Relaxed structures: Sc3InAlN5

In Sc3InAlN5, a fraction x of the Sc atoms was replaced by Y. Every composition used one cell of 10 atoms with 3 of these sites, and the atoms and the lattice relaxed.

YSc2InAlN5 (Imm2), relaxed in PBEsol (VASP):
{"group": "Imm2", "cell": {"a": 3.167, "b": 4.587, "c": 15.968}, "sites": [["Al", "2a", 0, 0, 0.1996], ["In", "2a", 0, 0, 0.3959], ["N", "2b", 0, 0.5, 0.0073], ["N", "2b", 0, 0.5, 0.2004], ["N", "2b", 0, 0.5, 0.3932], ["N", "2b", 0, 0.5, 0.6126], ["N", "2b", 0, 0.5, 0.7868], ["Sc", "2a", 0, 0, 0.6068], ["Sc", "2a", 0, 0, 0.7949], ["Y", "2a", 0, 0, 0.0026]]}

Y2ScInAlN5 (Imm2), unstable to distortion according to a learned potential, relaxed in PBEsol (VASP):
{"group": "Imm2", "cell": {"a": 3.232, "b": 4.669, "c": 16.29}, "sites": [["Al", "2a", 0, 0, 0.197], ["In", "2a", 0, 0, 0.3999], ["N", "2b", 0, 0.5, 0.0058], ["N", "2b", 0, 0.5, 0.1933], ["N", "2b", 0, 0.5, 0.4008], ["N", "2b", 0, 0.5, 0.6121], ["N", "2b", 0, 0.5, 0.7847], ["Sc", "2a", 0, 0, 0.6046], ["Y", "2a", 0, 0, 0.0057], ["Y", "2a", 0, 0, 0.796]]}
